Relaxed structures: Ag

One point defect at a time was put into pure Ag: Ag vacancy (site 1 of 2); Ag vacancy (site 2 of 2). The perfect cell has 27 atoms. Its lattice was held, and the atoms relaxed.

Ag (C2/m), relaxed in r2SCAN (VASP):
{"group": "C2/m", "cell": {"a": 5.039, "b": 2.909, "c": 7.296, "beta": 103.31}, "sites": [["Ag", "2a", 0, 0, 0], ["Ag", "4i", 0.2229, 0, 0.6669]]}

Ag (C2/m), relaxed in PBEsol (VASP):
{"group": "C2/m", "cell": {"a": 4.971, "b": 2.87, "c": 7.204, "beta": 103.3}, "sites": [["Ag", "2a", 0, 0, 0], ["Ag", "4i", 0.2231, 0, 0.6669]]}

A neutral Ag vacancy (site 1 of 2) in Ag (C2/m), 27-atom cell, relaxed in r2SCAN (VASP):
{"group": "C2/m", "cell": {"a": 14.299, "b": 8.728, "c": 9.775, "beta": 129.83}, "sites": [["Ag", "4g", 0, 0.3303, 0], ["Ag", "4i", 0.0363, 0, 0.7429], ["Ag", "4i", 0.1303, 0.5, 0.5936], ["Ag", "4i", 0.1666, 0.5, 0.3333], ["Ag", "4i", 0.2037, 0.5, 0.0738], ["Ag", "8j", 0.0373, 0.3327, 0.7413], ["Ag", "8j", 0.1303, 0.1668, 0.5924], ["Ag", "8j", 0.1646, 0.1648, 0.3294], ["Ag", "8j", 0.2011, 0.1651, 0.0731]]}

A neutral Ag vacancy (site 1 of 2) in Ag (C2/m), 27-atom cell, relaxed in PBEsol (VASP):
{"group": "C2/m", "cell": {"a": 14.119, "b": 8.61, "c": 9.648, "beta": 129.87}, "sites": [["Ag", "4g", 0, 0.3304, 0], ["Ag", "4i", 0.0363, 0, 0.7429], ["Ag", "4i", 0.1302, 0.5, 0.5933], ["Ag", "4i", 0.1665, 0.5, 0.3333], ["Ag", "4i", 0.2037, 0.5, 0.0739], ["Ag", "8j", 0.0374, 0.3328, 0.7414], ["Ag", "8j", 0.1302, 0.1668, 0.5922], ["Ag", "8j", 0.1647, 0.1649, 0.3296], ["Ag", "8j", 0.2013, 0.1652, 0.0733]]}

A neutral Ag vacancy (site 2 of 2) in Ag (C2/m), 27-atom cell, relaxed in r2SCAN (VASP):
26
Lattice="-2.9095 3.3596 7.0999 -1.4547 4.1994 -7.0999 -8.7284 0 0" pbc="T T T"
Ag -7.273 4.196 -7.094
Ag -8.73 5.039 -4.741
Ag -5.798 5.067 -4.736
Ag -2.921 5.063 -4.735
Ag -8.73 1.664 -2.39
Ag -5.827 1.675 -2.364
Ag -2.902 1.68 -2.359
Ag -10.187 4.197 -2.364
Ag -7.273 4.199 -2.375
Ag -4.36 4.205 -2.359
Ag -2.908 0.003 -0.001
Ag -7.276 2.522 0.006
Ag -4.352 2.527 0.023
Ag -1.472 2.528 0.032
Ag -8.734 5.036 0.003
Ag -5.815 5.039 -0.001
Ag -2.911 5.02 0.032
Ag -8.758 3.36 2.365
Ag -5.784 3.364 2.364
Ag -10.197 5.853 2.365
Ag -7.273 5.88 2.371
Ag -4.35 5.858 2.365
Ag -10.198 2.526 4.71
Ag -7.274 2.52 4.725
Ag -4.35 2.528 4.701
Ag -2.912 3.358 7.093

A neutral Ag vacancy (site 2 of 2) in Ag (C2/m), 27-atom cell, relaxed in PBEsol (VASP):
26
Lattice="-2.87 3.314 7.0106 -1.435 4.1426 -7.0106 -8.6101 0 0" pbc="T T T"
Ag -7.175 4.139 -7.006
Ag -8.612 4.97 -4.681
Ag -5.721 4.996 -4.677
Ag -2.881 4.993 -4.676
Ag -8.611 1.643 -2.359
Ag -5.746 1.653 -2.334
Ag -2.863 1.658 -2.328
Ag -10.048 4.141 -2.333
Ag -7.174 4.143 -2.345
Ag -4.301 4.148 -2.328
Ag -2.869 0.002 -0.002
Ag -7.178 2.487 0.005
Ag -4.293 2.492 0.023
Ag -1.451 2.494 0.03
Ag -8.615 4.968 0.003
Ag -5.738 4.971 -0.002
Ag -2.871 4.953 0.03
Ag -8.638 3.314 2.335
Ag -5.709 3.318 2.334
Ag -10.059 5.776 2.335
Ag -7.175 5.8 2.34
Ag -4.292 5.779 2.335
Ag -4.292 2.493 4.642
Ag -10.058 2.492 4.652
Ag -7.174 2.486 4.666
Ag -2.873 3.312 7.004
